Tetragonal MgY2O4 from first principles

MgY2O4 was derived from MgLa2O4 (I4/mmm) by replacing La by Y.

Method
The geometry is from r2SCAN (VASP, 520 eV cutoff) under symmetry constraints. Single-point runs followed with the hybrid HSE06 (VASP). Values from PBEsol (VASP) and the machine-learned potential MACE-MPA-0 follow a separate relaxation.

Computing times, on virtual CPUs of a shared Intel Xeon server
Method | k-points | One run
r2SCAN (VASP) | 11×11×11 | not given
r2SCAN (GPAW) | 11×11×11 | 20 min on 8 CPUs
PBEsol (VASP) | 11×11×11 | not given
rSCAN (VASP) | 11×11×11 | not given
HSE06 (VASP) | 6×6×6 | not given
MACE-MPA-0 | n/a | under 1 s on 1 CPU
One run is the wall time to compute the 7-atom cell from scratch, at fixed geometry with those k-points, plus any analysis of its bands, orbitals and charges, which differs between methods.

A machine-learned potential finds that this structure, once disturbed, distorts and gains at least 156 meV per atom.

Structure
data_MgY2O4
_symmetry_space_group_name_H-M 'I4/mmm'
_symmetry_Int_Tables_number 139
_cell_length_a 3.762
_cell_length_b 3.762
_cell_length_c 11.77
_cell_angle_alpha 90
_cell_angle_beta 90
_cell_angle_gamma 90
loop_
_atom_site_label
_atom_site_fract_x
_atom_site_fract_y
_atom_site_fract_z
O1 0 0.5 0
O2 0 0 0.181
Mg1 0 0 0
Y1 0 0 0.364

Mg has 6 O at 1.88 to 2.13 Å.

Properties
Property | r2SCAN | HSE06 | PBEsol | MACE-MPA-0
Band gap (eV) | 3.62 | 4.60 | 3.05 | n/a
Formation energy (eV/atom) | −3.464 | n/a | −3.225 | −3.216
Volume per atom (Å³) | 11.90 | n/a | 11.78 | 12.29
Harmonic-mean electron mass (m_e) | 0.522 | n/a | 0.510 | n/a
Highest TO phonon at Γ (cm⁻¹) | n/a | n/a | 862 | 808

In r2SCAN the gap is nearly direct; the valence edge is mainly O p; the conduction edge is mainly Y d.

Stability
At 0 K, PBEsol finds it unstable, with imaginary vibration at the zone centre (down to 109i cm⁻¹).